Relaxed structures: MgFe2O4

In MgFe2O4, one Fe atom in 8 was replaced by Mn, Ru or Cd. All runs used one cell of 28 atoms, in which the atoms and the lattice relaxed.

Mn substituting for Fe in MgFe2O4 (P2/m), 1 in 8, spin-polarized, relaxed in PBEsol:
28
Lattice="-0.83 6.0415 -0.4543 -5.2422 -3.7731 0.5569 0.7881 -2.3199 8.8651" pbc="T T T"
O -2.055 4.341 -0.256
O -1.622 1.323 -0.024
O -4.429 0.949 0.14
O -4.028 -2.073 0.364
Fe -2.97 1.24 1.333
Fe -2.561 -1.782 1.559
O -0.334 3.215 1.842
O 0.088 0.141 2.073
O -3.148 2.827 2.182
O -2.733 -0.195 2.409
Fe -0.496 4.779 2.728
Fe -0.101 1.748 2.856
O -1.383 1.681 4.299
O -1.032 -1.349 4.519
Mg -2.643 -0.025 4.497
O -4.253 1.298 4.456
Mg -2.228 -3.046 4.724
O -3.908 -1.73 4.705
Mn -5.202 -1.813 5.978
Fe -4.788 -4.829 6.267
O -2.549 0.143 6.58
O -2.135 -2.875 6.807
O -5.361 -0.257 6.883
O -4.956 -3.203 7.105
Fe -2.73 1.731 7.422
Fe -2.3 -1.288 7.655
Mg -5.281 -0.06 8.956
Mg -4.868 -3.066 9.182

Ru substituting for Fe in MgFe2O4 (P2/m), 1 in 8, spin-polarized, relaxed in PBEsol:
28
Lattice="-0.8431 6.1371 -0.4615 -5.2107 -3.8132 0.6173 0.7021 -2.383 8.8348" pbc="T T T"
Mg -0.493 3.023 -0.163
Mg -0.083 0.034 0.061
O -4.524 0.965 0.191
Fe -3.013 1.258 1.333
Fe -2.569 -1.806 1.577
O -0.365 3.198 1.886
O 0.047 0.203 2.111
O -3.164 2.87 2.153
O -2.743 -0.196 2.383
Fe -0.123 1.78 2.992
Fe -5.736 1.027 3.237
Mg -3.011 3.028 4.247
O -1.043 -1.382 4.434
O -4.241 1.32 4.395
O -1.422 1.705 4.372
Mg -2.595 0.002 4.474
O -3.799 -1.736 4.755
Fe -4.754 -4.907 6.144
Ru -4.972 -1.778 6.343
O -2.601 0.157 6.569
O -2.174 -2.951 6.803
O -5.415 -0.082 6.895
O -4.955 -3.431 7.147
Fe -2.843 1.739 7.411
Fe -2.61 -1.364 7.533
O -1.355 2.03 8.57
O -1.031 -1.053 8.777
O -3.337 -4.479 9.239

Cd substituting for Fe in MgFe2O4 (P2/m), 1 in 8, spin-polarized, relaxed in PBEsol:
28
Lattice="-0.8403 6.1165 -0.46 -5.2357 -3.8093 0.5751 0.7747 -2.3508 8.9897" pbc="T T T"
Mg -0.414 3.042 -0.155
O -1.658 1.342 0.037
Mg 0 0.029 0.072
O -3.99 -2.083 0.417
Fe -3.025 1.251 1.331
Fe -2.512 -1.794 1.56
O -3.149 2.86 2.136
O -2.729 -0.196 2.366
O -5.569 -0.556 2.471
O -5.143 -3.66 2.705
Fe -0.518 4.835 2.741
Fe -0.093 1.774 2.929
O -1.496 1.678 4.208
Mg -3.053 3.031 4.265
Mg -2.633 -0.02 4.495
O -4.305 1.317 4.546
O -3.773 -1.742 4.565
O -0.985 -1.357 4.592
Cd -5.11 -1.797 6.273
Fe -4.774 -4.878 6.355
O -0.253 3.878 6.559
O -2.608 0.14 6.678
O 0.244 0.261 6.831
O -2.189 -2.911 6.907
Fe -2.781 1.75 7.515
Fe -2.281 -1.297 7.75
O -1.267 2.045 8.679
O -3.694 -1.392 9.074
